Crystal record: HgPbSTe (P3m1)

This crystal was built from HgZnSTe (P3m1; itself made from ZnTe by substitution) by replacing Zn by Pb.

We optimised the atoms and lattice with plane-wave PBEsol in GPAW, keeping the symmetry. For comparison we relaxed it with the machine-learned potential MACE-MPA-0.

Computing times, on virtual CPUs of a shared server
Method | k-points | One run
PBEsol (GPAW) | 10×10×5 | 4.1 min on 2 CPUs
rSCAN (VASP) | 10×10×5 | not given
MACE-MPA-0 | n/a | under 1 s on 1 CPU
One run is the wall time to compute the 4-atom cell from scratch, at fixed geometry with those k-points, plus any analysis of its bands, orbitals and charges, which differs between methods.

The cell's proportions changed by 24% as it relaxed. The density of states is a broadened average over interpolated bands, and can be 20% or more from the value at the Fermi level itself. The formation energy's elemental references include the S8 molecule.

Formation energy (eV/atom): PBEsol gives −0.247, MACE-MPA-0 gives −0.270
Volume per atom (Å³): PBEsol gives 32.69, MACE-MPA-0 gives 36.53
Bulk modulus (GPa): MACE-MPA-0 gives 29
Density of states at E_F (states/eV per atom): PBEsol gives 0.05

It has no band gap in PBEsol.

At 0 K, MACE-MPA-0 finds a vibration that is very soft or unstable.

data_HgPbSTe
_symmetry_space_group_name_H-M 'P3m1'
_symmetry_Int_Tables_number 156
_cell_length_a 4.8
_cell_length_b 4.8
_cell_length_c 6.553
_cell_angle_alpha 90
_cell_angle_beta 90
_cell_angle_gamma 120
loop_
_atom_site_label
_atom_site_fract_x
_atom_site_fract_y
_atom_site_fract_z
S1 0.6667 0.3333 0.9143
Pb1 0.3333 0.6667 0.9212
Te1 0.3333 0.6667 0.3976
Hg1 0.6667 0.3333 0.5168